Crystal record: La3YB4S12 (Pm)

This crystal was derived from YInO3 (Pnma) by replacing O by S, then replacing 75% of the Y by La in an ordered pattern, then replacing In by B.

Our DFT code relaxed the cell in r2SCAN, with our DFT code's soft PAW datasets, plane waves to 500 eV, Gaussian smearing of 0.02 eV. That geometry also served for the hybrid HSE06 (our DFT code).

Computing times, on virtual CPUs of a shared AMD EPYC server
Method | k-points | One run
r2SCAN (our DFT code) | 3×2×4 | 83 s on 1 CPU
rSCAN (VASP) | 3×2×4 | not given
HSE06 (our DFT code) | 2×1×2 | 47 s on 1 CPU
DSH (VASP) | 2×1×2 | not given
One run is the wall time to compute the 20-atom cell from scratch, at fixed geometry with those k-points, plus any analysis of its bands, orbitals and charges, which differs between methods. One run of DSH (VASP) leaves out the run for its permittivity.

An atom moved by 1.7 Å as the cell relaxed, so its bonds may not be those that it was built with. A machine-learned potential finds that this structure, once disturbed, distorts and gains at least 18 meV per atom. The formation energy's elemental references include the S8 molecule.

Property | Method and value
Band gap (eV) | r2SCAN gives 1.99, HSE06 gives 2.57
Formation energy (eV/atom) | r2SCAN gives −1.344
Volume per atom (Å³) | r2SCAN gives 23.57
Mean static permittivity | r2SCAN gives 11.9

In r2SCAN the gap is indirect; the valence edge is mainly S p; the conduction edge is mainly B p and S p. The hybrid DSH in the program VASP disagrees on the band gap, giving 3.22 eV. The machine-learned potential MACE-MPA-0 has no result, as it relaxes the crystal to another structure.

At 0 K, r2SCAN finds no imaginary vibration at the zone centre, though PBEsol in our DFT code finds it unstable against strain.

The crystal is monoclinic (Pm). Its primitive cell in extended XYZ format, in Å:
20
Lattice="7.6963 0 0.0175 0 10.0418 0 0.0133 0 6.0982" pbc="T T T"
S 5.055 2.51 3.684
S 4.681 7.531 2.702
S 0.897 7.531 0.421
S 1.077 2.51 5.546
S 7.662 4.916 4.092
S 6.601 4.341 0.97
S 2.974 4.289 2.037
S 3.722 4.809 5.115
S 3.722 0.212 5.115
S 2.974 0.732 2.037
S 6.601 0.68 0.97
S 7.662 0.105 4.092
La 0.584 2.51 2.527
La 7.341 7.531 2.872
La 3.544 7.531 0.19
Y 4.459 2.51 0.47
B 7.607 0.994 5.622
B 3.859 1.028 3.553
B 3.859 3.992 3.553
B 7.607 4.027 5.622